Relaxed structures: Zr2Ti2NbN5

Hydrostatic pressure was applied to Zr2Ti2NbN5. The atoms and the lattice relaxed at each pressure.

Zr2Ti2NbN5 (Immm), relaxed in LAK (VASP):
{"group": "Immm", "cell": {"a": 3.155, "b": 4.478, "c": 15.758}, "sites": [["N", "2d", 0, 0.5, 0], ["N", "4j", 0, 0.5, 0.1948], ["N", "4j", 0, 0.5, 0.4021], ["Nb", "2a", 0, 0, 0], ["Ti", "4i", 0, 0, 0.4047], ["Zr", "4i", 0, 0, 0.1976]]}

Zr2Ti2NbN5 (Immm), at 4 GPa, relaxed in PBEsol (VASP):
{"group": "Immm", "cell": {"a": 3.086, "b": 4.388, "c": 15.449}, "sites": [["N", "2d", 0, 0.5, 0], ["N", "4j", 0, 0.5, 0.194], ["N", "4j", 0, 0.5, 0.4028], ["Nb", "2a", 0, 0, 0], ["Ti", "4i", 0, 0, 0.4042], ["Zr", "4i", 0, 0, 0.1982]]}

Zr2Ti2NbN5 (Immm), at 8 GPa, relaxed in PBEsol (VASP):
{"group": "Immm", "cell": {"a": 3.073, "b": 4.369, "c": 15.385}, "sites": [["N", "2d", 0, 0.5, 0], ["N", "4j", 0, 0.5, 0.1938], ["N", "4j", 0, 0.5, 0.4027], ["Nb", "2a", 0, 0, 0], ["Ti", "4i", 0, 0, 0.4041], ["Zr", "4i", 0, 0, 0.1984]]}

Zr2Ti2NbN5 (Immm), at 16 GPa, relaxed in PBEsol (VASP):
{"group": "Immm", "cell": {"a": 3.047, "b": 4.335, "c": 15.27}, "sites": [["N", "2d", 0, 0.5, 0], ["N", "4j", 0, 0.5, 0.1934], ["N", "4j", 0, 0.5, 0.4027], ["Nb", "2a", 0, 0, 0], ["Ti", "4i", 0, 0, 0.404], ["Zr", "4i", 0, 0, 0.1986]]}

Zr2Ti2NbN5 (Immm), at 16 GPa, relaxed in LAK (VASP):
{"group": "Immm", "cell": {"a": 3.097, "b": 4.4, "c": 15.487}, "sites": [["N", "2d", 0, 0.5, 0], ["N", "4j", 0, 0.5, 0.1939], ["N", "4j", 0, 0.5, 0.4021], ["Nb", "2a", 0, 0, 0], ["Ti", "4i", 0, 0, 0.4044], ["Zr", "4i", 0, 0, 0.1983]]}
